Relaxed structures: HfTi3N2

Biaxial strain was applied to HfTi3N2 in the (001) plane. Positive strain is tensile. Indices refer to the conventional cell of the ordered crystal (Pmn21). The atoms and the rest of the lattice relaxed, so that the only stress is the imposed one.

HfTi3N2 (Pmn21), -2.4% biaxial strain in the (001) plane, relaxed in r2SCAN (VASP):
{"group": "Pmn2_1", "cell": {"a": 3.01, "b": 9.832, "c": 5.18}, "sites": [["Hf", "2a", 0, 0.2376, 0.3101], ["N", "2a", 0, 0.3806, 0.983], ["N", "2a", 0, 0.8789, 0.0199], ["Ti", "2a", 0, 0.0199, 0.7109], ["Ti", "2a", 0, 0.5095, 0.6603], ["Ti", "2a", 0, 0.7327, 0.3159]]}

HfTi3N2 (Pmn21), -2.4% biaxial strain in the (001) plane, relaxed in PBEsol (VASP):
{"group": "Pmn2_1", "cell": {"a": 2.989, "b": 9.759, "c": 5.14}, "sites": [["Hf", "2a", 0, 0.2369, 0.3088], ["N", "2a", 0, 0.3809, 0.9817], ["N", "2a", 0, 0.8794, 0.0214], ["Ti", "2a", 0, 0.0211, 0.7154], ["Ti", "2a", 0, 0.5095, 0.6589], ["Ti", "2a", 0, 0.732, 0.3139]]}

HfTi3N2 (Pmn21), -1.2% biaxial strain in the (001) plane, relaxed in r2SCAN (VASP):
{"group": "Pmn2_1", "cell": {"a": 3.047, "b": 9.953, "c": 5.109}, "sites": [["Hf", "2a", 0, 0.2325, 0.3009], ["N", "2a", 0, 0.3811, 0.9834], ["N", "2a", 0, 0.8787, 0.0194], ["Ti", "2a", 0, 0.0257, 0.7224], ["Ti", "2a", 0, 0.5143, 0.6686], ["Ti", "2a", 0, 0.7279, 0.3053]]}

HfTi3N2 (Pmn21), -1.2% biaxial strain in the (001) plane, relaxed in PBEsol (VASP):
{"group": "Pmn2_1", "cell": {"a": 3.025, "b": 9.879, "c": 5.072}, "sites": [["Hf", "2a", 0, 0.2323, 0.3008], ["N", "2a", 0, 0.3811, 0.9823], ["N", "2a", 0, 0.8792, 0.021], ["Ti", "2a", 0, 0.026, 0.7247], ["Ti", "2a", 0, 0.514, 0.6669], ["Ti", "2a", 0, 0.7276, 0.3043]]}

HfTi3N2 (Pmn21), +1.2% biaxial strain in the (001) plane, relaxed in r2SCAN (VASP):
{"group": "Pmn2_1", "cell": {"a": 3.121, "b": 10.195, "c": 4.988}, "sites": [["Hf", "2a", 0, 0.2253, 0.2878], ["N", "2a", 0, 0.381, 0.985], ["N", "2a", 0, 0.8783, 0.0183], ["Ti", "2a", 0, 0.0323, 0.7343], ["Ti", "2a", 0, 0.5219, 0.6848], ["Ti", "2a", 0, 0.7209, 0.2898]]}

HfTi3N2 (Pmn21), +1.2% biaxial strain in the (001) plane, relaxed in PBEsol (VASP):
{"group": "Pmn2_1", "cell": {"a": 3.099, "b": 10.119, "c": 4.956}, "sites": [["Hf", "2a", 0, 0.2257, 0.2893], ["N", "2a", 0, 0.3809, 0.9835], ["N", "2a", 0, 0.8788, 0.0202], ["Ti", "2a", 0, 0.0318, 0.7349], ["Ti", "2a", 0, 0.521, 0.6813], ["Ti", "2a", 0, 0.7214, 0.2907]]}

HfTi3N2 (Pmn21), +2.4% biaxial strain in the (001) plane, relaxed in r2SCAN (VASP):
{"group": "Pmn2_1", "cell": {"a": 3.158, "b": 10.316, "c": 4.935}, "sites": [["Hf", "2a", 0, 0.2229, 0.2831], ["N", "2a", 0, 0.381, 0.9857], ["N", "2a", 0, 0.8781, 0.0177], ["Ti", "2a", 0, 0.0343, 0.7378], ["Ti", "2a", 0, 0.525, 0.6917], ["Ti", "2a", 0, 0.7183, 0.2841]]}

HfTi3N2 (Pmn21), +2.4% biaxial strain in the (001) plane, relaxed in PBEsol (VASP):
{"group": "Pmn2_1", "cell": {"a": 3.135, "b": 10.239, "c": 4.904}, "sites": [["Hf", "2a", 0, 0.2235, 0.2853], ["N", "2a", 0, 0.3809, 0.9842], ["N", "2a", 0, 0.8786, 0.0197], ["Ti", "2a", 0, 0.0335, 0.7379], ["Ti", "2a", 0, 0.5237, 0.6872], ["Ti", "2a", 0, 0.719, 0.2858]]}

HfTi3N2 (Pmn21), +2.4% biaxial strain in the (001) plane, other dimensions held, relaxed in r2SCAN (VASP):
{"group": "Pmn2_1", "cell": {"a": 3.158, "b": 10.316, "c": 5.047}, "sites": [["Hf", "2a", 0, 0.2254, 0.2889], ["N", "2a", 0, 0.381, 0.9855], ["N", "2a", 0, 0.8779, 0.0174], ["Ti", "2a", 0, 0.0321, 0.7317], ["Ti", "2a", 0, 0.5222, 0.685], ["Ti", "2a", 0, 0.721, 0.2915]]}

HfTi3N2 (Pmn21), +2.4% biaxial strain in the (001) plane, other dimensions held, relaxed in PBEsol (VASP):
{"group": "Pmn2_1", "cell": {"a": 3.135, "b": 10.239, "c": 5.012}, "sites": [["Hf", "2a", 0, 0.2258, 0.2903], ["N", "2a", 0, 0.3809, 0.9842], ["N", "2a", 0, 0.8784, 0.0192], ["Ti", "2a", 0, 0.0316, 0.7324], ["Ti", "2a", 0, 0.5214, 0.6817], ["Ti", "2a", 0, 0.7214, 0.2923]]}
